Relaxed structures: MgPb2SnSe4

Films of MgPb2SnSe4 with (010) faces were cut to different thicknesses. Each has the bulk's composition, and bare surfaces. Indices refer to the conventional cell of the ordered crystal (C2/m). On the hexagonal axes of the simpler crystal in which Mg and Sn aren't told apart, (010) is of the type {11-20}. The in-plane lattice was held at the bulk's, and all atoms relaxed.

MgPb2SnSe4 (C2/m), relaxed in r2SCAN:
{"group": "C2/m", "cell": {"a": 14.081, "b": 4.211, "c": 7.344, "beta": 100.31}, "sites": [["Mg", "2a", 0, 0, 0], ["Pb", "4i", 0.2485, 0.5, 0.2442], ["Se", "4i", 0.1107, 0.5, 0.8871], ["Se", "4i", 0.1165, 0, 0.353], ["Sn", "2d", 0, 0.5, 0.5]]}

MgPb2SnSe4 (C2/m), relaxed in r2SCAN+rVV10:
{"group": "C2/m", "cell": {"a": 14.011, "b": 4.187, "c": 7.301, "beta": 100.29}, "sites": [["Mg", "2a", 0, 0, 0], ["Pb", "4i", 0.2498, 0.5, 0.2453], ["Se", "4i", 0.1105, 0.5, 0.8871], ["Se", "4i", 0.1169, 0, 0.3537], ["Sn", "2d", 0, 0.5, 0.5]]}

The (010) surface of MgPb2SnSe4 (C2/m), 4.2 Å film, relaxed in r2SCAN:
16
Lattice="7.3431 -0.0071 0 -2.5058 13.8579 0 0 0 15.0909" pbc="T T F"
Sn 3.673 -0.003 6.232
Se 5.991 1.976 6.307
Se -1.151 11.875 6.307
Pb 1.132 3.586 6.554
Pb 3.708 10.265 6.554
Se 3.909 5.521 7.041
Se 0.931 8.33 7.041
Mg 0.001 0 7.332
Mg -1.252 6.929 7.759
Se 2.184 1.401 8.05
Se 2.656 12.45 8.05
Pb 4.961 3.336 8.537
Pb -0.121 10.514 8.537
Se 0.102 4.946 8.783
Se 4.738 8.905 8.783
Sn 2.42 6.925 8.859

The (010) surface of MgPb2SnSe4 (C2/m), 4.2 Å film, relaxed in PBEsol:
16
Lattice="7.2507 0.0045 0 -2.4525 13.7087 0 0 0 15.0909" pbc="T T F"
Sn 3.627 0.002 6.257
Se 5.914 1.963 6.258
Se -1.113 11.751 6.258
Pb 1.139 3.575 6.596
Pb 3.662 10.138 6.596
Se 3.854 5.453 6.994
Se 0.947 8.261 6.994
Mg 0.001 0 7.326
Mg -1.225 6.854 7.765
Se 2.173 1.406 8.097
Se 2.627 12.307 8.097
Pb 4.888 3.284 8.495
Pb -0.087 10.429 8.495
Se 0.113 4.896 8.833
Sn 2.4 6.857 8.834
Se 4.688 8.817 8.833

The (010) surface of MgPb2SnSe4 (C2/m), 6.3 Å film, relaxed in r2SCAN:
24
Lattice="7.3431 -0.0071 0 -2.5058 13.8579 0 0 0 17.177" pbc="T T F"
Pb 0.904 3.194 6.424
Pb 3.915 10.635 6.449
Se 4.048 5.6 6.476
Se 0.815 8.284 6.489
Se 6.146 1.511 6.634
Se -1.303 12.324 6.637
Sn 1.139 13.825 6.615
Mg -1.242 6.945 6.926
Mg 0.002 0 8.589
Se 2.368 1.589 8.583
Pb 4.798 3.683 8.565
Se 0.156 5.007 8.581
Sn 2.42 6.926 8.589
Se 4.685 8.844 8.597
Pb 0.043 10.168 8.612
Se 2.473 12.262 8.594
Mg 6.082 6.906 10.251
Se 6.144 1.527 10.54
Se -1.305 12.34 10.543
Sn 3.702 0.026 10.562
Pb 0.926 3.216 10.728
Se 4.026 5.567 10.688
Se 0.793 8.251 10.701
Pb 3.937 10.657 10.753

The (010) surface of MgPb2SnSe4 (C2/m), 6.3 Å film, relaxed in PBEsol:
24
Lattice="7.2507 0.0045 0 -2.4525 13.7087 0 0 0 17.177" pbc="T T F"
Pb 1.032 3.143 6.442
Pb 3.765 10.567 6.446
Se 3.92 5.541 6.549
Se 6.082 1.533 6.633
Se 0.885 8.179 6.551
Se -1.282 12.176 6.637
Sn 1.173 13.706 6.555
Mg -1.223 6.857 6.973
Mg 0.002 0 8.589
Se 2.393 1.579 8.586
Pb 4.808 3.561 8.585
Se 0.211 4.951 8.586
Sn 2.401 6.857 8.589
Se 4.59 8.762 8.591
Pb -0.006 10.153 8.592
Se 2.409 12.134 8.591
Mg -1.226 6.852 10.204
Se 6.083 1.537 10.54
Se -1.281 12.181 10.544
Sn 3.628 0.008 10.622
Se 3.917 5.535 10.626
Se 0.881 8.172 10.628
Pb 1.037 3.147 10.731
Pb 3.77 10.57 10.735

The (010) surface of MgPb2SnSe4 (C2/m), 8.3 Å film, relaxed in r2SCAN:
32
Lattice="7.3431 -0.0071 0 -2.5058 13.8579 0 0 0 19.2632" pbc="T T F"
Sn 3.673 -0.003 6.349
Se 6.025 1.835 6.264
Pb 1.071 3.467 6.338
Pb 3.769 10.386 6.337
Se -1.185 12.018 6.264
Se 3.947 5.563 6.396
Se 0.894 8.288 6.395
Mg -1.251 6.93 7.141
Mg 0.002 0.001 7.517
Se 2.172 1.5 8.121
Se 2.669 12.352 8.121
Sn 2.42 6.926 8.218
Pb 4.853 3.531 8.277
Pb -0.012 10.321 8.276
Se 0.038 5.058 8.435
Se 4.802 8.795 8.433
Se 6.056 1.864 10.829
Se -1.213 11.985 10.83
Sn 3.674 -0.004 11.046
Pb 1.241 3.391 10.987
Pb 3.601 10.459 10.987
Se 3.923 5.422 11.142
Se 0.92 8.428 11.142
Mg -1.25 6.928 11.746
Mg 0.003 0 12.122
Se 2.147 1.359 12.868
Pb 5.023 3.456 12.925
Sn 2.421 6.925 12.914
Pb -0.181 10.394 12.926
Se 2.695 12.492 12.868
Se 0.069 5.088 12.999
Se 4.774 8.762 12.999

The (010) surface of MgPb2SnSe4 (C2/m), 8.3 Å film, relaxed in PBEsol:
32
Lattice="7.2507 0.0045 0 -2.4525 13.7087 0 0 0 19.2632" pbc="T T F"
Se 6.007 1.743 6.398
Se 3.886 5.489 6.389
Se 0.917 8.225 6.389
Se -1.204 11.972 6.398
Pb 1.081 3.425 6.522
Pb 3.721 10.289 6.521
Sn 3.628 0.003 6.56
Mg -1.224 6.855 7.133
Mg 0.002 0.001 7.876
Pb 4.786 3.518 8.309
Sn 2.401 6.857 8.258
Pb 0.016 10.197 8.308
Se 2.207 1.538 8.363
Se 2.595 12.176 8.363
Se 0.03 5.074 8.573
Se 4.773 8.64 8.571
Se 5.999 1.785 10.691
Se -1.196 11.928 10.692
Se 3.821 5.321 10.9
Se 0.981 8.392 10.901
Sn 3.627 0.002 11.005
Pb 1.242 3.342 10.955
Pb 3.56 10.371 10.955
Mg -1.224 6.854 11.387
Mg 0.002 0 12.13
Pb 4.948 3.434 12.742
Sn 2.401 6.856 12.703
Pb -0.145 10.279 12.743
Se 2.143 1.37 12.874
Se 0.022 5.117 12.865
Se 4.78 8.596 12.865
Se 2.659 12.343 12.874

The (010) surface of MgPb2SnSe4 (C2/m), 10.4 Å film, relaxed in r2SCAN:
40
Lattice="7.3431 -0.0071 0 -2.5058 13.8579 0 0 0 21.3493" pbc="T T F"
Se 4.054 5.524 6.336
Se 0.788 8.327 6.336
Sn 3.674 -0.003 6.537
Pb 0.971 3.248 6.458
Pb 3.872 10.604 6.458
Se 6.189 1.548 6.649
Se -1.347 12.303 6.649
Mg -1.25 6.929 6.991
Sn 2.421 6.926 8.187
Se 2.38 1.562 8.417
Pb 4.828 3.628 8.424
Pb 0.015 10.223 8.424
Se 2.463 12.289 8.417
Se 0.055 5.118 8.511
Se 4.788 8.733 8.511
Mg 0.003 0 8.566
Sn 3.674 -0.003 10.675
Se 6.283 1.516 10.675
Pb 1.128 3.416 10.675
Se 3.987 5.48 10.675
Mg -1.25 6.929 10.675
Se 0.856 8.371 10.675
Pb 3.715 10.435 10.675
Se -1.441 12.336 10.675
Mg 0.003 0 12.784
Se 0.055 5.118 12.838
Se 4.788 8.733 12.838
Se 2.38 1.562 12.932
Pb 4.828 3.628 12.926
Pb 0.015 10.223 12.926
Se 2.463 12.289 12.932
Sn 2.421 6.926 13.162
Mg -1.25 6.929 14.359
Se 6.189 1.548 14.7
Se -1.347 12.303 14.7
Sn 3.674 -0.003 14.812
Pb 0.971 3.248 14.891
Pb 3.872 10.604 14.891
Se 4.054 5.524 15.014
Se 0.788 8.327 15.014

The (010) surface of MgPb2SnSe4 (C2/m), 10.4 Å film, relaxed in PBEsol:
40
Lattice="7.2507 0.0045 0 -2.4525 13.7087 0 0 0 21.3493" pbc="T T F"
Se 3.981 5.429 6.398
Se 0.822 8.284 6.398
Pb 1.003 3.28 6.534
Pb 3.801 10.433 6.534
Sn 3.628 0.002 6.553
Se 6.121 1.548 6.658
Se -1.318 12.166 6.658
Mg -1.224 6.854 7.012
Sn 2.402 6.857 8.293
Se 2.359 1.565 8.452
Pb 4.795 3.544 8.465
Pb 0.008 10.169 8.465
Se 2.444 12.149 8.452
Mg 0.002 0 8.58
Se 0.052 5.103 8.593
Se 4.751 8.61 8.593
Sn 3.628 0.002 10.675
Se 6.194 1.519 10.675
Pb 1.205 3.388 10.675
Se 3.859 5.406 10.675
Mg -1.224 6.855 10.675
Se 0.944 8.307 10.675
Pb 3.599 10.325 10.675
Se -1.391 12.195 10.675
Mg 0.003 0 12.77
Se 0.053 5.104 12.756
Se 4.751 8.61 12.756
Se 2.359 1.565 12.898
Pb 4.795 3.545 12.885
Pb 0.008 10.169 12.884
Se 2.444 12.149 12.898
Sn 2.402 6.857 13.056
Mg -1.224 6.855 14.338
Se 6.122 1.548 14.691
Se -1.318 12.166 14.691
Sn 3.628 0.002 14.797
Pb 1.003 3.28 14.815
Pb 3.801 10.433 14.815
Se 3.981 5.429 14.951
Se 0.822 8.285 14.951

The (010) surface of MgPb2SnSe4 (C2/m), 10.4 Å film, relaxed in r2SCAN+rVV10:
40
Lattice="7.2879 0.0006 0 -2.4724 13.7977 0 0 0 21.3493" pbc="T T F"
Se 4.023 5.484 6.36
Se 0.797 8.314 6.36
Sn 3.646 0 6.532
Pb 0.981 3.271 6.485
Pb 3.839 10.528 6.485
Se 6.15 1.558 6.661
Se -1.329 12.241 6.661
Mg -1.234 6.899 6.999
Sn 2.41 6.899 8.23
Se 2.363 1.557 8.424
Pb 4.8 3.594 8.45
Pb 0.021 10.205 8.45
Se 2.458 12.241 8.424
Mg 0.003 0 8.575
Se 0.05 5.116 8.555
Se 4.771 8.682 8.555
Sn 3.646 0 10.675
Se 6.237 1.524 10.675
Pb 1.172 3.413 10.675
Se 3.921 5.458 10.675
Mg -1.234 6.899 10.675
Se 0.9 8.341 10.675
Pb 3.648 10.385 10.675
Se -1.417 12.274 10.675
Mg 0.003 0 12.774
Se 0.05 5.116 12.794
Se 4.771 8.682 12.794
Se 2.363 1.557 12.925
Pb 4.8 3.594 12.9
Pb 0.021 10.205 12.9
Se 2.458 12.241 12.925
Sn 2.41 6.899 13.119
Mg -1.234 6.899 14.351
Se 6.15 1.558 14.689
Se -1.329 12.241 14.689
Sn 3.646 0 14.818
Pb 0.981 3.271 14.864
Pb 3.839 10.528 14.864
Se 4.023 5.484 14.989
Se 0.797 8.314 14.989
